BaInGa3 (I-4m2)

BaInGa3 was derived from BaMgGa3 (I-4m2) by replacing Mg by In.

How was it computed?
Structure relaxed by r2SCAN in our DFT code. Relaxed separately: PBEsol (our DFT code), the machine-learned potential PET-MAD-S 1.6 and TM (VASP).

Computing times, on virtual CPUs of a shared AMD EPYC server
Method | k-points | One run
r2SCAN (our DFT code) | 9×9×9 | 73 s on 1 CPU
r2SCAN (VASP) | 9×9×9 | not given
PBEsol (our DFT code) | 9×9×9 | 47 s on 1 CPU
r2SCAN+rVV10 (our DFT code) | 9×9×9 | 33 s on 1 CPU
TM (VASP) | 9×9×9 | not given
HSE06 (our DFT code) | 7×7×7 | 53 s on 4 CPUs
PET-MAD-S 1.6 | n/a | under 1 s on 1 CPU
One run is the wall time to compute the 5-atom cell from scratch, at fixed geometry with those k-points, plus any analysis of its bands, orbitals and charges, which differs between methods.

TM is Tao and Mo's meta-GGA, which comes from an expansion of the density matrix. The density of states is a broadened average over interpolated bands, and can be 20% or more from the value at the Fermi level itself.

What does the calculation predict?
Property | r2SCAN | PBEsol | PET-MAD-S 1.6 | TM
Formation energy (eV/atom) | −0.491 | −0.448 | −0.517 | −0.458
Volume per atom (Å³) | 24.20 | 23.49 | 24.17 | 23.26
Bulk modulus (GPa) | n/a | 51 | 46 | n/a
Density of states at E_F (states/eV per atom) | 0.21 | 0.24 | n/a | 0.22
Shear modulus (GPa) | n/a | 31 | 29 | n/a
Debye temperature from elasticity (K) | n/a | 250 | 243 | n/a
Highest phonon at Γ (cm⁻¹) | 203 | 209 | 200 | n/a

It has no band gap in r2SCAN. It has none in HSE06 either. Local-orbital vdW-DF2 in the program SIESTA disagrees on the volume per atom, giving 29.33 Å³.

What is known of its stability?
At 0 K, r2SCAN finds no imaginary vibration at the zone centre.

Where are the atoms?
The crystal is tetragonal (I-4m2). Its primitive cell in JSON:
{"lattice_angstrom": [[0.0, 4.6785, 0.0], [4.6785, 0.0, 0.0], [-2.3393, -2.3393, -5.5283]], "species": ["In", "Ga", "Ga", "Ga", "Ba"], "fractional": [[0.75, 0.25, 0.5], [0.25, 0.75, 0.5], [0.616, 0.616, 0.232], [0.384, 0.384, 0.768], [0.0, 0.0, 0.0]]}